Relaxed structures: Li2BaCaP2

In Li2BaCaP2, one Ba atom in 4 was replaced by Rb, Sr or Cs. All runs used one cell of 24 atoms, in which the atoms and the lattice relaxed.

Li2BaCaP2 (P-3m1), relaxed in vdW-DF3-opt1 (Quantum ESPRESSO):
{"group": "P-3m1", "cell": {"a": 4.389, "c": 7.707}, "sites": [["Ba", "1a", 0, 0, 0], ["Ca", "1b", 0, 0, 0.5], ["Li", "2d", "1/3", "2/3", 0.678], ["P", "2d", "1/3", "2/3", 0.285]]}

Rb substituting for Ba in Li2BaCaP2 (P-3m1), 1 in 4, relaxed in r2SCAN (our DFT code) (doubtful):
{"group": "P-3m1", "cell": {"a": 8.846, "c": 7.885}, "sites": [["Ba", "3e", 0, 0.5, 0], ["Ca", "1b", 0, 0, 0.5], ["Ca", "3f", 0, 0.5, 0.5], ["Li", "2d", "1/3", "2/3", 0.6792], ["Li", "6i", 0.1656, 0.3313, 0.3196], ["P", "2d", "1/3", "2/3", 0.2772], ["P", "6i", 0.1697, 0.3394, 0.7047], ["Rb", "1a", 0, 0, 0]]}

Rb substituting for Ba in Li2BaCaP2 (P-3m1), 1 in 4, relaxed in PBEsol (our DFT code):
{"group": "P-3m1", "cell": {"a": 8.777, "c": 7.736}, "sites": [["Ba", "3e", 0, 0.5, 0], ["Ca", "1b", 0, 0, 0.5], ["Ca", "3f", 0, 0.5, 0.5], ["Li", "2d", "1/3", "2/3", 0.6778], ["Li", "6i", 0.1658, 0.3316, 0.3212], ["P", "2d", "1/3", "2/3", 0.2775], ["P", "6i", 0.1697, 0.3394, 0.7045], ["Rb", "1a", 0, 0, 0]]}

Rb substituting for Ba in Li2BaCaP2 (P-3m1), 1 in 4, relaxed in vdW-DF3-opt1 (Quantum ESPRESSO):
{"group": "P-3m1", "cell": {"a": 8.779, "c": 7.764}, "sites": [["Ba", "3e", 0, 0.5, 0], ["Ca", "1b", 0, 0, 0.5], ["Ca", "3f", 0, 0.5, 0.5], ["Li", "2d", "1/3", "2/3", 0.3221], ["Li", "6i", 0.1657, 0.3313, 0.6796], ["P", "2d", "1/3", "2/3", 0.7212], ["P", "6i", 0.1695, 0.3391, 0.2951], ["Rb", "1a", 0, 0, 0]]}

Sr substituting for Ba in Li2BaCaP2 (P-3m1), 1 in 4, relaxed in r2SCAN (our DFT code):
{"group": "P-3m1", "cell": {"a": 8.792, "c": 7.795}, "sites": [["Ba", "3e", 0, 0.5, 0], ["Ca", "1b", 0, 0, 0.5], ["Ca", "3f", 0, 0.5, 0.5], ["Li", "2d", "1/3", "2/3", 0.6847], ["Li", "6i", 0.1656, 0.3313, 0.3103], ["P", "2d", "1/3", "2/3", 0.2887], ["P", "6i", 0.1652, 0.3304, 0.7224], ["Sr", "1a", 0, 0, 0]]}

Sr substituting for Ba in Li2BaCaP2 (P-3m1), 1 in 4, relaxed in PBEsol (our DFT code):
{"group": "P-3m1", "cell": {"a": 8.729, "c": 7.64}, "sites": [["Ba", "3e", 0, 0.5, 0], ["Ca", "1b", 0, 0, 0.5], ["Ca", "3f", 0, 0.5, 0.5], ["Li", "2d", "1/3", "2/3", 0.3173], ["Li", "6i", 0.1657, 0.3315, 0.6865], ["P", "2d", "1/3", "2/3", 0.7116], ["P", "6i", 0.1653, 0.3307, 0.2782], ["Sr", "1a", 0, 0, 0]]}

Sr substituting for Ba in Li2BaCaP2 (P-3m1), 1 in 4, relaxed in vdW-DF3-opt1 (Quantum ESPRESSO):
{"group": "P-3m1", "cell": {"a": 8.733, "c": 7.665}, "sites": [["Ba", "3e", 0, 0.5, 0], ["Ca", "1b", 0, 0, 0.5], ["Ca", "3f", 0, 0.5, 0.5], ["Li", "2d", "1/3", "2/3", 0.6825], ["Li", "6i", 0.1657, 0.3314, 0.3134], ["P", "2d", "1/3", "2/3", 0.2893], ["P", "6i", 0.1652, 0.3303, 0.7215], ["Sr", "1a", 0, 0, 0]]}

Sr substituting for Ba in Li2BaCaP2 (P-3m1), 1 in 4, relaxed in HSE06 (our DFT code):
{"group": "P-3m1", "cell": {"a": 8.763, "c": 7.8}, "sites": [["Ba", "3e", 0, 0.5, 0], ["Ca", "1b", 0, 0, 0.5], ["Ca", "3f", 0, 0.5, 0.5], ["Li", "2d", "1/3", "2/3", 0.6878], ["Li", "6i", 0.1657, 0.3313, 0.3069], ["P", "2d", "1/3", "2/3", 0.2871], ["P", "6i", 0.1653, 0.3305, 0.7238], ["Sr", "1a", 0, 0, 0]]}

Cs substituting for Ba in Li2BaCaP2 (P-3m1), 1 in 4, relaxed in r2SCAN (our DFT code):
{"group": "P-3m1", "cell": {"a": 8.877, "c": 7.95}, "sites": [["Ba", "3e", 0, 0.5, 0], ["Ca", "1b", 0, 0, 0.5], ["Ca", "3f", 0, 0.5, 0.5], ["Cs", "1a", 0, 0, 0], ["Li", "2d", "1/3", "2/3", 0.6787], ["Li", "6i", 0.1665, 0.3331, 0.325], ["P", "2d", "1/3", "2/3", 0.2723], ["P", "6i", 0.1707, 0.3415, 0.6992]]}

Cs substituting for Ba in Li2BaCaP2 (P-3m1), 1 in 4, relaxed in PBEsol (our DFT code):
{"group": "P-3m1", "cell": {"a": 8.802, "c": 7.8}, "sites": [["Ba", "3e", 0, 0.5, 0], ["Ca", "1b", 0, 0, 0.5], ["Ca", "3f", 0, 0.5, 0.5], ["Cs", "1a", 0, 0, 0], ["Li", "2d", "1/3", "2/3", 0.6777], ["Li", "6i", 0.1665, 0.3331, 0.3252], ["P", "2d", "1/3", "2/3", 0.2728], ["P", "6i", 0.1706, 0.3413, 0.6996]]}

Cs substituting for Ba in Li2BaCaP2 (P-3m1), 1 in 4, relaxed in vdW-DF3-opt1 (Quantum ESPRESSO):
{"group": "P-3m1", "cell": {"a": 8.802, "c": 7.831}, "sites": [["Ba", "3e", 0, 0.5, 0], ["Ca", "1b", 0, 0, 0.5], ["Ca", "3f", 0, 0.5, 0.5], ["Cs", "1a", 0, 0, 0], ["Li", "2d", "1/3", "2/3", 0.6779], ["Li", "6i", 0.1665, 0.333, 0.3246], ["P", "2d", "1/3", "2/3", 0.2739], ["P", "6i", 0.1705, 0.341, 0.6999]]}
